Relaxed structures: SrMg2Au2Sn2

In SrMg2Au2Sn2, every Sn atom was replaced by Al, Si, In or Pb. Each began in the structure of SrMg2Au2Sn2, and the atoms and the lattice relaxed within its symmetry.

SrMg2Au2Sn2 (R-3m), unstable to distortion according to a learned potential, relaxed in PBEsol (our DFT code):
{"group": "R-3m", "cell": {"a": 4.622, "c": 26.384}, "sites": [["Au", "6c", 0, 0, 0.4409], ["Mg", "6c", 0, 0, 0.1383], ["Sn", "6c", 0, 0, 0.2556], ["Sr", "3a", 0, 0, 0]]}

SrMg2Au2Sn2 (R-3m), unstable to distortion according to a learned potential, relaxed in rMS-RPBEl (VASP):
{"group": "R-3m", "cell": {"a": 4.658, "c": 27.101}, "sites": [["Au", "6c", 0, 0, 0.4399], ["Mg", "6c", 0, 0, 0.1383], ["Sn", "6c", 0, 0, 0.2535], ["Sr", "3a", 0, 0, 0]]}

SrMg2Au2Sn2 (R-3m), unstable to distortion according to a learned potential, relaxed in HSE06 (our DFT code):
{"group": "R-3m", "cell": {"a": 4.661, "c": 26.783}, "sites": [["Au", "6c", 0, 0, 0.439], ["Mg", "6c", 0, 0, 0.1378], ["Sn", "6c", 0, 0, 0.2533], ["Sr", "3a", 0, 0, 0]]}

SrMg2Au2Al2 (R-3m), relaxed in PBEsol (our DFT code):
{"group": "R-3m", "cell": {"a": 4.44, "c": 27.076}, "sites": [["Al", "6c", 0, 0, 0.2487], ["Au", "6c", 0, 0, 0.4186], ["Mg", "6c", 0, 0, 0.134], ["Sr", "3a", 0, 0, 0]]}

SrMg2Au2Al2 (R-3m), relaxed in rMS-RPBEl (VASP):
{"group": "R-3m", "cell": {"a": 4.471, "c": 27.84}, "sites": [["Al", "6c", 0, 0, 0.2478], ["Au", "6c", 0, 0, 0.4203], ["Mg", "6c", 0, 0, 0.1345], ["Sr", "3a", 0, 0, 0]]}

SrMg2Au2Al2 (R-3m), relaxed in HSE06 (our DFT code):
{"group": "R-3m", "cell": {"a": 4.477, "c": 27.291}, "sites": [["Al", "6c", 0, 0, 0.247], ["Au", "6c", 0, 0, 0.42], ["Mg", "6c", 0, 0, 0.1342], ["Sr", "3a", 0, 0, 0]]}

SrMg2Au2Si2 (R-3m), relaxed in PBEsol (our DFT code):
{"group": "R-3m", "cell": {"a": 4.365, "c": 25.769}, "sites": [["Au", "6c", 0, 0, 0.4222], ["Mg", "6c", 0, 0, 0.1358], ["Si", "6c", 0, 0, 0.2479], ["Sr", "3a", 0, 0, 0]]}

SrMg2Au2Si2 (R-3m), relaxed in rMS-RPBEl (VASP):
{"group": "R-3m", "cell": {"a": 4.404, "c": 26.247}, "sites": [["Au", "6c", 0, 0, 0.4239], ["Mg", "6c", 0, 0, 0.1361], ["Si", "6c", 0, 0, 0.2469], ["Sr", "3a", 0, 0, 0]]}

SrMg2Au2Si2 (R-3m), relaxed in HSE06 (our DFT code):
{"group": "R-3m", "cell": {"a": 4.392, "c": 25.983}, "sites": [["Au", "6c", 0, 0, 0.4232], ["Mg", "6c", 0, 0, 0.1359], ["Si", "6c", 0, 0, 0.2467], ["Sr", "3a", 0, 0, 0]]}

SrMg2Au2In2 (R-3m), unstable to distortion according to a learned potential, relaxed in PBEsol (our DFT code):
{"group": "R-3m", "cell": {"a": 4.586, "c": 27.238}, "sites": [["Au", "6c", 0, 0, 0.4453], ["In", "6c", 0, 0, 0.2562], ["Mg", "6c", 0, 0, 0.1395], ["Sr", "3a", 0, 0, 0]]}

SrMg2Au2In2 (R-3m), unstable to distortion according to a learned potential, relaxed in rMS-RPBEl (VASP):
{"group": "R-3m", "cell": {"a": 4.631, "c": 27.894}, "sites": [["Au", "6c", 0, 0, 0.4457], ["In", "6c", 0, 0, 0.2545], ["Mg", "6c", 0, 0, 0.1396], ["Sr", "3a", 0, 0, 0]]}

SrMg2Au2In2 (R-3m), unstable to distortion according to a learned potential, relaxed in HSE06 (our DFT code):
{"group": "R-3m", "cell": {"a": 4.657, "c": 27.409}, "sites": [["Au", "6c", 0, 0, 0.4449], ["In", "6c", 0, 0, 0.2538], ["Mg", "6c", 0, 0, 0.1389], ["Sr", "3a", 0, 0, 0]]}

SrMg2Au2Pb2 (R-3m), unstable to distortion according to a learned potential, relaxed in PBEsol (our DFT code):
{"group": "R-3m", "cell": {"a": 4.685, "c": 26.739}, "sites": [["Au", "6c", 0, 0, 0.4457], ["Mg", "6c", 0, 0, 0.139], ["Pb", "6c", 0, 0, 0.2584], ["Sr", "3a", 0, 0, 0]]}

SrMg2Au2Pb2 (R-3m), unstable to distortion according to a learned potential, relaxed in rMS-RPBEl (VASP):
{"group": "R-3m", "cell": {"a": 4.727, "c": 27.384}, "sites": [["Au", "6c", 0, 0, 0.4463], ["Mg", "6c", 0, 0, 0.1391], ["Pb", "6c", 0, 0, 0.2562], ["Sr", "3a", 0, 0, 0]]}

SrMg2Au2Pb2 (R-3m), unstable to distortion according to a learned potential, relaxed in HSE06 (our DFT code):
{"group": "R-3m", "cell": {"a": 4.735, "c": 26.922}, "sites": [["Au", "6c", 0, 0, 0.4444], ["Mg", "6c", 0, 0, 0.1385], ["Pb", "6c", 0, 0, 0.2564], ["Sr", "3a", 0, 0, 0]]}

SrMg2Au2Pb2 (R-3m), held on the lattice of SrMg2Au2Sn2, relaxed in r2SCAN (our DFT code):
{"group": "R-3m", "cell": {"a": 4.656, "c": 26.74}, "sites": [["Au", "6c", 0, 0, 0.4454], ["Mg", "6c", 0, 0, 0.1394], ["Pb", "6c", 0, 0, 0.2582], ["Sr", "3a", 0, 0, 0]]}

SrMg2Au2Pb2 (R-3m), held on the lattice of SrMg2Au2Sn2, relaxed in PBEsol (our DFT code):
{"group": "R-3m", "cell": {"a": 4.622, "c": 26.383}, "sites": [["Au", "6c", 0, 0, 0.4453], ["Mg", "6c", 0, 0, 0.1395], ["Pb", "6c", 0, 0, 0.2597], ["Sr", "3a", 0, 0, 0]]}

SrMg2Au2Pb2 (R-3m), held on the lattice of SrMg2Au2Sn2, relaxed in rMS-RPBEl (VASP):
{"group": "R-3m", "cell": {"a": 4.658, "c": 27.1}, "sites": [["Au", "6c", 0, 0, 0.4461], ["Mg", "6c", 0, 0, 0.1396], ["Pb", "6c", 0, 0, 0.2574], ["Sr", "3a", 0, 0, 0]]}

SrMg2Au2Pb2 (R-3m), held on the lattice of SrMg2Au2Sn2, relaxed in HSE06 (our DFT code):
{"group": "R-3m", "cell": {"a": 4.662, "c": 26.77}, "sites": [["Au", "6c", 0, 0, 0.4449], ["Mg", "6c", 0, 0, 0.1391], ["Pb", "6c", 0, 0, 0.2576], ["Sr", "3a", 0, 0, 0]]}
